Ta4C3N (Fmm2)

This crystal was modelled from WC (P-6m2) by replacing W by Ta, then replacing 25% of the C by N in an ordered pattern.

How was it computed?
We optimised the atoms and lattice with plane-wave PBEsol in VASP, keeping the symmetry. For comparison we relaxed it with the machine-learned potential PET-MAD-S 1.6.

Computing times, on virtual CPUs of a shared server
Method | k-points | One run
PBEsol (VASP) | 9×9×9 | 3.8 min on 1 CPU
PET-MAD-S 1.6 | n/a | under 1 s on 1 CPU
One run is the wall time to compute the 8-atom cell from scratch, at fixed geometry with those k-points, plus any analysis of its bands, orbitals and charges, which differs between methods.

The density of states is a broadened average over interpolated bands, and can be 20% or more from the value at the Fermi level itself. The formation energy's elemental references include diamond-cubic C.

What does the calculation predict?
Method | Formation energy (eV/atom) | Volume per atom (Å³) | Bulk modulus (GPa) | Density of states within 0.4 eV of E_F (states/eV per atom)
PBEsol | −0.544 | 11.15 | n/a | 0.63
PET-MAD-S 1.6 | −0.592 | 11.30 | 235 | n/a

It has no band gap in PBEsol, and the states at the Fermi level are mainly Ta d.

What is known of its stability?
At 0 K, PET-MAD-S 1.6 finds no imaginary vibration in a supercell of 64 atoms. Its PBEsol energy of mixing from TaC and TaN in the P-6m2 structure is −20 meV/atom.

Where are the atoms?
The crystal is orthorhombic (Fmm2). Its primitive cell in POSCAR format:
Ta4C3N
1.0
-3.0021 0 -2.8582
3.0021 0 -2.8582
0 -5.1968 -2.8582
N C Ta
1 3 4
Direct
0.5812 0.0812 0.8376
0.5804 0.5876 0.332
0.0876 0.0804 0.332
0.084 0.584 0.8319
0.9994 0.9994 0.0013
0.0013 0.5013 0.4986
0.5001 0.0001 0.4986
0.4994 0.4994 0.0013